Ge2As2O (Cmc21)

This crystal was built from Si2N2O (Cmc21) by replacing Si by Ge, then replacing N by As.

PBEsol: plane-wave DFT, gave the structure
HSE03: hybrid DFT, at the PBEsol geometry
MACE-MPA-0: machine-learned potential, relaxed for itself

Computing times, on virtual CPUs of a shared Intel Xeon (Granite Rapids) server
Method | k-points | One run
PBEsol | 6×6×6 | 3.2 min on 1 CPU
r2SCAN | 6×6×6 | 2.7 min on 2 CPUs
HSE03 | 3×3×3 | 3.4 min on 2 CPUs
MACE-MPA-0 | n/a | under 1 s on 1 CPU
One run is the wall time to compute the 10-atom cell from scratch, at fixed geometry with those k-points, plus any analysis of its bands, orbitals and charges, which differs between methods.

An atom moved by 0.9 Å as the cell relaxed, so its bonds may not be those that it was built with. The HSE03 k-mesh misses a band edge, which was reached by a step of 0.26 eV along the PBEsol bands.

The crystal is orthorhombic (Cmc21). Its primitive cell in fractional coordinates:
a, b, c = 6.202, 6.202, 6.167 Å; α, β, γ = 90°, 90°, 62.08°
As 0.9313 0.3537 0.6562
As 0.0687 0.6463 0.1562
As 0.3537 0.9313 0.1562
As 0.6463 0.0687 0.6562
O 0.7327 0.2673 0.1624
O 0.2673 0.7327 0.6624
Ge 0.9876 0.3095 0.259
Ge 0.0124 0.6905 0.759
Ge 0.3095 0.9876 0.759
Ge 0.6905 0.0124 0.259

Ge has 3 As at 2.45 to 2.47 and 1 O at 1.82 Å.

Property | Method and value
Band gap (eV) | PBEsol gives 0.49, HSE03 gives 0.97
Formation energy (eV/atom) | PBEsol gives −0.364, MACE-MPA-0 gives −0.441
Volume per atom (Å³) | PBEsol gives 20.96, MACE-MPA-0 gives 22.41
Bulk modulus (GPa) | PBEsol gives 28, MACE-MPA-0 gives 27

In PBEsol the gap is indirect; the valence edge is mainly As p and Ge p; the conduction edge is mainly As p, Ge s and Ge p.

At 0 K, PBEsol finds no imaginary vibration at the zone centre.